Crystal record: PdRu7Ge4 (P-3m1)

This crystal was modelled from PtNi7Ge4 (P-3m1; itself made from Ni2Ge by substitution) by replacing Pt by Pd, then replacing Ni by Ru.

Our DFT code relaxed the cell in PBEsol, with our DFT code's soft PAW datasets, plane waves to 420 eV, Gaussian smearing of 0.1 eV. That geometry also served for the hybrid HSE06 (our DFT code) and r2SCAN (VASP). A copy was also relaxed with the machine-learned potential MACE-MPA-0.

Computing times, on virtual CPUs of a shared AMD EPYC server
Method | k-points | One run
PBEsol (our DFT code) | 9×9×3 | 76 s on 1 CPU
r2SCAN (VASP) | 9×9×3 | not given
HSE06 (our DFT code) | 9×9×3 | 2 min on 16 CPUs
HISS (our DFT code) | 9×9×3 | 88 s on 16 CPUs
MACE-MPA-0 | n/a | under 1 s on 1 CPU
One run is the wall time to compute the 12-atom cell from scratch, at fixed geometry with those k-points, plus any analysis of its bands, orbitals and charges, which differs between methods.

HSE06 tends to make a metal's bands too wide and its moments too large, so a GGA is often nearer to measurement. The density of states is a broadened average over interpolated bands, and can be 20% or more from the value at the Fermi level itself. Bulk PdRu7Ge4 was computed with parallel spins. At its relaxed geometry under PBEsol, the lower of two antiparallel starts ends within 15 meV per magnetic atom, so the true order is left open.

{"space_group": "P-3m1 (No. 164)", "abc_angstrom": [4.228, 4.228, 10.622], "angles": [90, 90, 120], "sites": [["Ru", "2d", 0.6667, 0.3333, 0.1045], ["Ru", "2d", 0.3333, 0.6667, 0.4165], ["Ru", "2c", 0, 0, 0.2561], ["Ru", "1b", 0, 0, 0.5], ["Ge", "2d", 0.6667, 0.3333, 0.3416], ["Ge", "2d", 0.3333, 0.6667, 0.1503], ["Pd", "1a", 0, 0, 0]]}

At 0 K, MACE-MPA-0 finds almost no stiffness against one strain.

Method | Formation energy (eV/atom) | Spin moment per atom (μB) | Volume per atom (Å³) | Density of states within 0.4 eV of E_F (states/eV per atom)
PBEsol | −0.067 | 0.10 | 13.70 | 0.75
HSE06 | n/a | 0.23 | n/a | 0.31
MACE-MPA-0 | −0.041 | n/a | 14.13 | n/a
r2SCAN | n/a | 0.14 | n/a | 0.62

It has no band gap in PBEsol, and the states at the Fermi level are mainly Ru d. It has none in HSE06 or HISS either.